Relaxed structures: MnMoN2

In MnMoN2, every Mn atom was replaced by Mg or V. Each began in the structure of MnMoN2, and the atoms and the lattice relaxed within its symmetry.

MgMoN2 (P63/mmc), relaxed in LDA:
{"group": "P6_3/mmc", "cell": {"a": 2.863, "c": 10.737}, "sites": [["Mg", "2a", 0, 0, 0], ["Mo", "2b", 0, 0, 0.25], ["N", "4f", "1/3", "2/3", 0.1297]]}

VMoN2 (P63/mmc), relaxed in LDA:
{"group": "P6_3/mmc", "cell": {"a": 2.78, "c": 10.747}, "sites": [["Mo", "2b", 0, 0, 0.25], ["N", "4f", "1/3", "2/3", 0.1215], ["V", "2a", 0, 0, 0]]}

VMoN2 (P63/mmc), held on the lattice of MnMoN2, relaxed in LDA:
{"group": "P6_3/mmc", "cell": {"a": 2.799, "c": 10.378}, "sites": [["Mo", "2b", 0, 0, 0.25], ["N", "4f", "1/3", "2/3", 0.1207], ["V", "2a", 0, 0, 0]]}
